Relaxed structures: Pb4SiGe

Films of Pb4SiGe with (101) faces were cut to different thicknesses. Each has the bulk's composition, and bare surfaces. Indices refer to the conventional cell of the ordered crystal (P4/mmm). On the cubic axes of the simpler crystal in which Si and Ge aren't told apart, (101) is of the type {111}. The in-plane lattice was held at the bulk's, and all atoms relaxed.

Pb4SiGe (P4/mmm), relaxed in PBE (Quantum ESPRESSO):
{"group": "P4/mmm", "cell": {"a": 5.071, "c": 7.154}, "sites": [["Ge", "1a", 0, 0, 0], ["Pb", "4i", 0, 0.5, 0.2567], ["Si", "1d", 0.5, 0.5, 0.5]]}

The (101) surface of Pb4SiGe (P4/mmm), 4.1 Å film, relaxed in PBE (Quantum ESPRESSO):
6
Lattice="8.7696 0 0 0 5.0715 0 0 0 15.1254" pbc="T T F"
Pb 3.972 2.536 6.428
Pb 8.503 0 6.494
Ge 5.837 0 7.563
Si 1.452 2.536 7.563
Pb 3.171 0 8.631
Pb 7.702 2.536 8.698

The (101) surface of Pb4SiGe (P4/mmm), 8.3 Å film, relaxed in PBE (Quantum ESPRESSO):
12
Lattice="8.7696 0 0 0 5.0715 0 0 0 19.2647" pbc="T T F"
Pb 0.135 0 6.667
Pb 4.165 2.536 6.673
Ge 5.809 0 7.534
Si 1.413 2.536 7.655
Pb 7.322 2.536 8.607
Pb 2.873 0 8.663
Pb 5.868 0 10.602
Pb 1.419 2.536 10.658
Si 7.328 2.536 11.61
Ge 2.932 0 11.73
Pb 8.606 0 12.598
Pb 4.576 2.536 12.592

The (101) surface of Pb4SiGe (P4/mmm), 12.4 Å film, relaxed in PBE (Quantum ESPRESSO):
18
Lattice="8.7696 0 0 0 5.0715 0 0 0 23.4041" pbc="T T F"
Pb 0.102 0 6.62
Pb 4.25 2.536 6.633
Ge 5.831 0 7.597
Si 1.434 2.536 7.651
Pb 2.876 0 8.611
Pb 7.326 2.536 8.65
Pb 5.878 0 10.697
Pb 1.382 2.536 10.658
Ge 2.904 0 11.702
Si 7.289 2.536 11.702
Pb 8.701 0 12.707
Pb 4.426 2.536 12.746
Pb 2.932 0 14.793
Pb 7.253 2.536 14.754
Ge 8.747 0 15.807
Si 4.375 2.536 15.753
Pb 5.707 0 16.784
Pb 1.559 2.536 16.771

The (101) surface of Pb4SiGe (P4/mmm), 16.6 Å film, relaxed in PBE (Quantum ESPRESSO):
24
Lattice="8.7696 0 0 0 5.0715 0 0 0 27.5434" pbc="T T F"
Pb 4.177 2.536 6.641
Pb 0.083 0 6.66
Ge 5.784 0 7.596
Si 1.399 2.536 7.702
Pb 2.862 0 8.648
Pb 7.292 2.536 8.641
Pb 5.843 0 10.686
Pb 1.385 2.536 10.697
Ge 2.896 0 11.727
Si 7.272 2.536 11.677
Pb 8.688 0 12.712
Pb 4.406 2.536 12.782
Pb 2.957 0 14.832
Pb 7.239 2.536 14.761
Ge 8.75 0 15.817
Si 4.374 2.536 15.866
Pb 1.491 2.536 16.846
Pb 5.803 0 16.857
Pb 0.014 0 18.896
Pb 4.354 2.536 18.902
Si 1.477 2.536 19.841
Ge 5.861 0 19.948
Pb 2.793 0 20.884
Pb 7.468 2.536 20.902
